Relaxed structures: YPd7Si2

Films of YPd7Si2 with (100) faces were cut to different thicknesses. Each has the bulk's composition, and bare surfaces. Indices refer to the conventional cell of the ordered crystal (I4/mmm). The in-plane lattice was held at the bulk's, and all atoms relaxed.

YPd7Si2 (I4/mmm), relaxed in PBEsol:
{"group": "I4/mmm", "cell": {"a": 3.981, "c": 19.826}, "sites": [["Pd", "2b", 0, 0, 0.5], ["Pd", "4d", 0, 0.5, 0.25], ["Pd", "8g", 0, 0.5, 0.1074], ["Si", "4e", 0, 0, 0.3245], ["Y", "2a", 0, 0, 0]]}

The (100) surface of YPd7Si2 (I4/mmm), 4.0 Å film, relaxed in r2SCAN:
20
Lattice="20.0197 0 0 0 4.0036 0 0 0 14.9906" pbc="T T F"
Pd 7.814 0 6.312
Pd 12.206 0 6.312
Y 10.01 2.002 6.263
Pd 4.855 0 6.565
Pd 15.165 0 6.565
Si 3.461 2.002 6.654
Si 16.559 2.002 6.654
Pd 2.11 0 6.757
Pd 17.91 0 6.757
Pd 0 2.002 6.896
Pd 10.01 0 8.095
Pd 7.9 2.002 8.234
Pd 12.12 2.002 8.234
Si 6.549 0 8.337
Si 13.471 0 8.337
Pd 5.155 2.002 8.426
Pd 14.865 2.002 8.426
Y 0 0 8.728
Pd 2.196 2.002 8.679
Pd 17.824 2.002 8.679

The (100) surface of YPd7Si2 (I4/mmm), 4.0 Å film, relaxed in PBEsol:
20
Lattice="19.8262 0 0 0 3.9813 0 0 0 14.9906" pbc="T T F"
Y 9.913 1.991 6.249
Pd 7.738 0 6.328
Pd 12.088 0 6.328
Pd 4.816 0 6.564
Pd 15.01 0 6.564
Si 3.424 1.991 6.643
Si 16.402 1.991 6.643
Pd 2.076 0 6.763
Pd 17.75 0 6.763
Pd 0 1.991 6.913
Pd 9.913 0 8.077
Pd 7.837 1.991 8.228
Pd 11.989 1.991 8.228
Si 6.489 0 8.348
Si 13.338 0 8.348
Pd 5.097 1.991 8.426
Pd 14.729 1.991 8.426
Y 0 0 8.742
Pd 2.175 1.991 8.663
Pd 17.651 1.991 8.663

The (100) surface of YPd7Si2 (I4/mmm), 6.0 Å film, relaxed in r2SCAN:
30
Lattice="20.0197 0 0 0 4.0036 0 0 0 16.9812" pbc="T T F"
Pd 2.149 0 6.447
Pd 17.871 0 6.447
Pd 0 2.002 6.488
Si 3.481 2.002 6.51
Y 10.01 2.002 6.491
Si 16.539 2.002 6.51
Pd 4.9 0 6.594
Pd 7.868 0 6.582
Pd 12.152 0 6.582
Pd 15.12 0 6.594
Y 0 0 8.491
Si 6.411 0 8.491
Pd 10.01 0 8.491
Si 13.609 0 8.491
Pd 2.119 2.002 8.491
Pd 5.023 2.002 8.491
Pd 7.867 2.002 8.491
Pd 12.153 2.002 8.491
Pd 14.997 2.002 8.491
Pd 17.901 2.002 8.491
Pd 4.9 0 10.387
Pd 7.868 0 10.399
Pd 12.152 0 10.399
Pd 15.12 0 10.387
Pd 2.149 0 10.534
Pd 17.871 0 10.534
Pd 0 2.002 10.493
Si 3.481 2.002 10.471
Y 10.01 2.002 10.491
Si 16.539 2.002 10.471

The (100) surface of YPd7Si2 (I4/mmm), 6.0 Å film, relaxed in PBEsol:
30
Lattice="19.8262 0 0 0 3.9813 0 0 0 16.9812" pbc="T T F"
Pd 2.111 0 6.465
Pd 17.715 0 6.465
Pd 0 1.991 6.509
Si 3.44 1.991 6.511
Y 9.913 1.991 6.497
Si 16.386 1.991 6.511
Pd 4.855 0 6.596
Pd 7.793 0 6.597
Pd 12.033 0 6.597
Pd 14.972 0 6.596
Y 0 0 8.491
Si 6.349 0 8.491
Pd 9.913 0 8.491
Si 13.477 0 8.491
Pd 2.091 1.991 8.491
Pd 4.967 1.991 8.491
Pd 7.804 1.991 8.491
Pd 12.022 1.991 8.491
Pd 14.859 1.991 8.491
Pd 17.735 1.991 8.491
Pd 4.855 0 10.385
Pd 7.793 0 10.384
Pd 12.033 0 10.384
Pd 14.972 0 10.385
Pd 2.111 0 10.516
Pd 17.715 0 10.516
Pd 0 1.991 10.472
Si 3.44 1.991 10.471
Y 9.913 1.991 10.484
Si 16.386 1.991 10.471

The (100) surface of YPd7Si2 (I4/mmm), 8.0 Å film, relaxed in r2SCAN:
40
Lattice="20.0197 0 0 0 4.0036 0 0 0 18.9718" pbc="T T F"
Y 10.01 2.002 6.363
Pd 2.15 0 6.513
Pd 7.853 0 6.484
Pd 12.167 0 6.484
Pd 17.869 0 6.513
Si 3.48 2.002 6.542
Si 16.54 2.002 6.542
Pd 4.906 0 6.62
Pd 15.114 0 6.62
Pd 0 2.002 6.578
Pd 10.01 0 8.341
Pd 7.87 2.002 8.393
Pd 12.15 2.002 8.393
Y 0 0 8.52
Si 6.479 0 8.454
Si 13.541 0 8.454
Pd 5.032 2.002 8.526
Pd 14.988 2.002 8.526
Pd 2.142 2.002 8.556
Pd 17.878 2.002 8.556
Pd 4.978 0 10.446
Pd 7.868 0 10.415
Pd 12.152 0 10.415
Pd 15.042 0 10.446
Si 3.531 2.002 10.518
Y 10.01 2.002 10.452
Si 16.489 2.002 10.518
Pd 2.14 0 10.579
Pd 17.88 0 10.579
Pd 0 2.002 10.631
Si 6.53 0 12.43
Pd 10.01 0 12.394
Si 13.49 0 12.43
Pd 5.104 2.002 12.352
Pd 14.916 2.002 12.352
Pd 2.157 2.002 12.488
Pd 7.86 2.002 12.458
Pd 12.16 2.002 12.458
Pd 17.862 2.002 12.488
Y 0 0 12.609

The (100) surface of YPd7Si2 (I4/mmm), 8.0 Å film, relaxed in PBEsol:
40
Lattice="19.8262 0 0 0 3.9813 0 0 0 18.9718" pbc="T T F"
Y 9.913 1.991 6.372
Pd 2.111 0 6.545
Pd 7.776 0 6.502
Pd 12.051 0 6.502
Pd 17.715 0 6.545
Si 3.436 1.991 6.548
Si 16.391 1.991 6.548
Pd 4.858 0 6.626
Pd 14.969 0 6.626
Pd 0 1.991 6.61
Pd 9.913 0 8.338
Pd 7.805 1.991 8.394
Pd 12.021 1.991 8.394
Y 0 0 8.541
Si 6.415 0 8.46
Si 13.411 0 8.46
Pd 4.977 1.991 8.527
Pd 14.85 1.991 8.527
Pd 2.109 1.991 8.566
Pd 17.718 1.991 8.566
Pd 4.936 0 10.445
Pd 7.805 0 10.406
Pd 12.022 0 10.406
Pd 14.89 0 10.445
Y 9.913 1.991 10.43
Si 3.498 1.991 10.512
Si 16.328 1.991 10.512
Pd 2.108 0 10.578
Pd 17.718 0 10.578
Pd 0 1.991 10.634
Pd 5.055 1.991 12.345
Pd 14.771 1.991 12.345
Si 6.478 0 12.424
Pd 9.913 0 12.362
Si 13.349 0 12.424
Pd 7.802 1.991 12.427
Pd 12.024 1.991 12.427
Pd 2.137 1.991 12.47
Pd 17.689 1.991 12.47
Y 0 0 12.6
